Relaxed structures: Nb2WReSe8

One point defect at a time was put into Nb2WReSe8: Se vacancy (site 3 of 4); Re-on-Se antisite (site 4 of 4); Re-on-Nb antisite (site 2 of 2). The perfect cell has 24 atoms. Its lattice was held, and the atoms relaxed.

A neutral Se vacancy (site 3 of 4) in Nb2WReSe8 (Pmm2), 24-atom cell, spin-polarized, relaxed in r2SCAN+rVV10:
23
Lattice="-3.4093 0 -5.8437 3.4093 0 -5.8437 0 -12.7927 0" pbc="T T T"
Re 0 -12.724 -9.816
Se 0 -8.076 -9.756
Se 0 -4.695 -9.752
Se 0 -11.202 -7.843
Nb 0 -6.388 -7.798
Se -1.706 -8.078 -6.83
Se 1.706 -8.078 -6.83
Se -1.702 -4.694 -6.831
Se 1.702 -4.694 -6.831
W -1.624 -0.018 -6.769
W 1.624 -0.018 -6.769
Se -1.687 -11.183 -4.872
Se 1.687 -11.183 -4.872
Nb -1.702 -6.385 -4.877
Nb 1.702 -6.385 -4.877
Se -1.698 -1.621 -4.819
Se 1.698 -1.621 -4.819
Se 0 -8.074 -3.907
Se 0 -4.689 -3.909
Re 0 -0.027 -3.892
Nb 0 -6.384 -1.956
Se 0 -11.232 -1.917
Se 0 -1.601 -1.911

A neutral Se vacancy (site 3 of 4) in Nb2WReSe8 (Pmm2), 24-atom cell, spin-polarized, relaxed in rVV10:
23
Lattice="-3.4547 0 -5.9194 3.4547 0 -5.9194 0 -12.818 0" pbc="T T T"
Re 0 -12.757 -9.931
Se 0 -8.123 -9.877
Se 0 -4.664 -9.876
Se 0 -11.193 -7.943
Nb 0 -6.395 -7.909
Se -1.722 -8.118 -6.923
Se 1.722 -8.118 -6.923
Se -1.72 -4.671 -6.924
Se 1.72 -4.671 -6.924
W -1.632 -0.03 -6.856
W 1.632 -0.03 -6.856
Nb -1.765 -6.396 -4.96
Nb 1.765 -6.396 -4.96
Se -1.71 -11.177 -4.937
Se 1.71 -11.177 -4.937
Se -1.72 -1.666 -4.877
Se 1.72 -1.666 -4.877
Se 0 -8.072 -3.961
Se 0 -4.71 -3.964
Re 0 -0.028 -3.945
Se 0 -11.234 -1.936
Nb 0 -6.394 -1.941
Se 0 -1.639 -1.935

A neutral Re-on-Se antisite (site 4 of 4) in Nb2WReSe8 (Pmm2), 24-atom cell, spin-polarized, relaxed in r2SCAN+rVV10:
24
Lattice="-3.4093 0 -5.8437 3.4093 0 -5.8437 0 -12.7927 0" pbc="T T T"
Se 0.025 -8.116 -9.77
Se 0.018 -4.737 -9.766
Re -0.006 -12.778 -9.687
Se 0.009 -11.143 -7.777
Nb 0.074 -6.425 -7.76
Se -0.006 -1.635 -7.788
W -1.705 -12.779 -6.856
W 1.705 -0.005 -6.857
Se -1.705 -8.109 -6.806
Re 1.705 -8.049 -6.836
Se -1.705 -4.734 -6.812
Se 1.705 -4.589 -6.828
Nb 1.705 -6.428 -4.964
Se 1.705 -11.211 -4.857
Nb -1.705 -6.392 -4.88
Se -1.705 -11.213 -4.84
Se -1.705 -1.56 -4.839
Se 1.705 -1.57 -4.84
Se -0.025 -8.116 -3.926
Se -0.018 -4.737 -3.922
Re 0.006 -12.778 -3.843
Se -0.009 -11.143 -1.934
Nb -0.074 -6.425 -1.916
Se 0.006 -1.635 -1.944

A neutral Re-on-Se antisite (site 4 of 4) in Nb2WReSe8 (Pmm2), 24-atom cell, spin-polarized, relaxed in rVV10:
24
Lattice="-3.4547 0 -5.9194 3.4547 0 -5.9194 0 -12.818 0" pbc="T T T"
Se 0.027 -8.152 -9.902
Se 0.015 -4.718 -9.897
Re -0.001 -12.807 -9.8
Se 0.01 -11.135 -7.873
Nb 0.071 -6.434 -7.868
Se -0.005 -1.674 -7.883
W -1.727 -12.808 -6.947
Se -1.727 -8.144 -6.899
Re 1.727 -8.088 -6.933
Se -1.727 -4.714 -6.908
Se 1.727 -4.576 -6.92
W 1.727 -0.007 -6.946
Nb 1.727 -6.441 -5.029
Se -1.727 -11.212 -4.901
Se 1.727 -11.213 -4.911
Nb -1.727 -6.397 -4.948
Se -1.727 -1.594 -4.9
Se 1.727 -1.6 -4.895
Se -0.027 -8.152 -3.982
Se -0.015 -4.718 -3.977
Re 0.001 -12.807 -3.881
Se -0.01 -11.135 -1.954
Se 0.005 -1.674 -1.964
Nb -0.071 -6.434 -1.948

A neutral Re-on-Nb antisite (site 2 of 2) in Nb2WReSe8 (Pmm2), 24-atom cell, spin-polarized, relaxed in r2SCAN+rVV10:
{"group": "Amm2", "cell": {"a": 12.793, "b": 6.819, "c": 11.687}, "sites": [["Nb", "2b", 0.5, 0, 0.1708], ["Nb", "4e", 0.5, 0.2442, 0.4152], ["Re", "2a", 0, 0, 0.33], ["Re", "2a", 0, 0, 0.8298], ["Re", "2b", 0.5, 0, 0.6676], ["Se", "4c", 0.1281, 0, 0.1666], ["Se", "4c", 0.1284, 0, 0.6666], ["Se", "4c", 0.3657, 0, 0.334], ["Se", "4c", 0.3717, 0, 0.8316], ["Se", "8f", 0.1234, 0.25, 0.9147], ["Se", "8f", 0.3717, 0.2451, 0.5856], ["W", "4d", 0, 0.2497, 0.5863]]}

A neutral Re-on-Nb antisite (site 2 of 2) in Nb2WReSe8 (Pmm2), 24-atom cell, spin-polarized, relaxed in rVV10:
{"group": "Amm2", "cell": {"a": 12.818, "b": 6.909, "c": 11.839}, "sites": [["Nb", "2b", 0.5, 0, 0.171], ["Nb", "4e", 0.5, 0.2441, 0.4151], ["Re", "2a", 0, 0, 0.3291], ["Re", "2a", 0, 0, 0.8292], ["Re", "2b", 0.5, 0, 0.6677], ["Se", "4c", 0.1307, 0, 0.1664], ["Se", "4c", 0.131, 0, 0.6666], ["Se", "4c", 0.3637, 0, 0.3341], ["Se", "4c", 0.3695, 0, 0.8321], ["Se", "8f", 0.1254, 0.25, 0.4147], ["Se", "8f", 0.3696, 0.2457, 0.5855], ["W", "4d", 0, 0.2496, 0.5869]]}
